Orthorhombic HfScGaAl from first principles

HfScGaAl was modelled from Ti2GaAl (Cmmm; itself made from TiAl by substitution) by replacing Ti by Sc, then replacing 50% of the Sc by Hf in an ordered pattern.

How was it computed?
GPAW relaxed the cell in PBE, with GPAW's PBE PAW data sets, plane waves to 450 eV, Gaussian smearing of 0.1 eV. A copy was also relaxed with the machine-learned potential MACE-MPA-0.

Computing times, on virtual CPUs of a shared server
Method | k-points | One run
PBE (GPAW) | 9×9×9 | 6 min on 4 CPUs
MACE-MPA-0 | n/a | under 1 s on 1 CPU
One run is the wall time to compute the 8-atom cell from scratch, at fixed geometry with those k-points, plus any analysis of its bands, orbitals and charges, which differs between methods.

A machine-learned potential finds that this structure, once disturbed, distorts and gains at least 7 meV per atom. The density of states is a broadened average over interpolated bands, and can be 20% or more from the value at the Fermi level itself.

Where are the atoms?
The crystal is orthorhombic, Imma (No. 74), with a = 6.129 Å, b = 8.039 Å, c = 6.127 Å. Its sites are Al 4c (1/4, 1/4, 1/4); Hf 4b (0, 0, 1/2); Sc 4a (0, 0, 0); Ga 4d (1/4, 1/4, 3/4).

What does the calculation predict?
Property | Method and value
Formation energy (eV/atom) | PBE gives −0.402, MACE-MPA-0 gives −0.424
Volume per atom (Å³) | PBE gives 18.87, MACE-MPA-0 gives 18.64
Bulk modulus (GPa) | MACE-MPA-0 gives 92
Density of states within 0.4 eV of E_F (states/eV per atom) | PBE gives 0.79

It has no band gap in PBE, and the states at the Fermi level are mainly Hf d and Sc d.

What is known of its stability?
At 0 K, MACE-MPA-0 finds a vibration that is very soft or unstable.